Relaxed structures: Ru3CoAl6

One point defect at a time was put into Ru3CoAl6: Al vacancy (site 2 of 6); Co interstitial. The perfect cell has 30 atoms. Its lattice was held, and the atoms relaxed.

A neutral Al vacancy (site 2 of 6) in Ru3CoAl6 (P3m1), 30-atom cell, relaxed in PBEsol (VASP):
{"group": "P31m", "cell": {"a": 7.15, "c": 10.031}, "sites": [["Al", "1a", 0, 0, 0.1791], ["Al", "2b", "1/3", "2/3", 0.1856], ["Al", "2b", "1/3", "2/3", 0.6727], ["Al", "3c", 0, 0.3304, 0.3262], ["Al", "3c", 0, 0.3376, 0.8199], ["Al", "3c", 0, 0.6443, 0.4939], ["Al", "3c", 0, 0.6703, 0.0004], ["Co", "1a", 0, 0, 0.4361], ["Co", "2b", "1/3", "2/3", 0.4282], ["Ru", "1a", 0, 0, 0.9082], ["Ru", "2b", "1/3", "2/3", 0.9257], ["Ru", "3c", 0, 0.3043, 0.5727], ["Ru", "3c", 0, 0.3329, 0.0791]]}

A neutral Co interstitial in Ru3CoAl6 (P3m1), 30-atom cell, relaxed in PBEsol (VASP):
{"group": "P31m", "cell": {"a": 7.15, "c": 10.031}, "sites": [["Al", "1a", 0, 0, 0.001], ["Al", "1a", 0, 0, 0.489], ["Al", "2b", "1/3", "2/3", 0.003], ["Al", "2b", "1/3", "2/3", 0.4886], ["Al", "3c", 0, 0.3345, 0.1835], ["Al", "3c", 0, 0.3371, 0.6727], ["Al", "3c", 0, 0.6632, 0.8231], ["Al", "3c", 0, 0.6656, 0.3265], ["Co", "1a", 0, 0, 0.7461], ["Co", "3c", 0, 0.3359, 0.4265], ["Ru", "3c", 0, 0.3311, 0.9231], ["Ru", "3c", 0, 0.6656, 0.0814], ["Ru", "3c", 0, 0.6691, 0.5726]]}
